Cubic Eu3Cu3Sb4 from first principles

The starting structure is that of Ce3Cu3Sb4 (I-43d), with Ce replaced by Eu.

VASP relaxed the atoms and the lattice in PBE+U, with PBE PAW potentials (Cu, Sb, Eu), a 520 eV cutoff, Gaussian smearing of 0.1 eV, U = 6 eV on Eu f and 4×4×4 k-points along the computed cell's own vectors. The spins are collinear and spin–orbit coupling is left out, so no moment has an orbital part. An atom's moment is the part within a sphere round it, so the atoms' moments needn't add up to the cell's. In a test, a search of spin orders like the one below ended with antiparallel spins for three in four known antiferromagnets, and with parallel ones for seven in eight ferromagnets.

Computing times, on virtual CPUs of a shared Intel Xeon server
Method | k-points | Work | Runs | Total CPU time
PBE+U (VASP) | 4×4×4 | 1 cell of 20 atoms, relaxed | 8 | 68 h
A total includes any relaxation, mostly from another method's geometry, and further runs for band edges, spin states, other properties or references, whose cells and meshes can differ.

The PBE+U formation energy is against the pure elements, each relaxed by the same method, and has no fitted corrections. In a test on known compounds, such values lay typically 0.05 eV per atom from measured enthalpies, and over 0.18 in one case of ten. It doesn't show whether the crystal is stable against other compounds.

Net spin moment of the 20-atom cell: PBE+U gives 0.00 μB
Formation energy: PBE+U gives −0.550 eV/atom
Volume: PBE+U gives 24.80 Å³ per atom

In PBE+U the state given has antiparallel spins that cancel, and no gap or one of under 0.1 eV. Its spins started with sizes of 7 μB on Eu. The crystal was first relaxed from a start with parallel spins, and two other patterns of signs were then tried at that geometry. The lower lay 8 meV per atom of Eu below the first state, so it was relaxed in its turn and is the one given. The first had parallel spins, with a net moment of 41.58 μB for this cell. So small a difference leaves the true order open. The relaxation kept the symmetry of the atoms and their starting spins. Any distortions of under 0.02 Å were then averaged out.

The crystal is cubic (I-43d). Its 20-atom cell in fractional coordinates:
a, b, c = 8.637, 8.637, 8.637 Å; α, β, γ = 109.47°, 109.47°, 109.47°
Cu 0.375 0.25 0.625
Cu 0.125 0.75 0.875
Cu 0.25 0.625 0.375
Cu 0.75 0.875 0.125
Cu 0.625 0.375 0.25
Cu 0.875 0.125 0.75
Sb 0.6435 0.5 0
Sb 0.5 0 0.6435
Sb 0 0.6435 0.5
Sb 0.8565 0.8565 0.8565
Sb 0.5 0 0.1435
Sb 0.1435 0.5 0
Sb 0 0.1435 0.5
Sb 0.3565 0.3565 0.3565
Eu 0.875 0.25 0.125
Eu 0.625 0.75 0.375
Eu 0.25 0.125 0.875
Eu 0.75 0.375 0.625
Eu 0.125 0.875 0.25
Eu 0.375 0.625 0.75

Spin moments in μB, in the same order of atoms:
PBE+U: 0.00 0.00 0.00 0.00 0.00 0.00 0.00 0.00 0.00 0.00 0.00 0.00 0.00 0.00 6.71 6.71 6.70 −6.70 −6.71 −6.71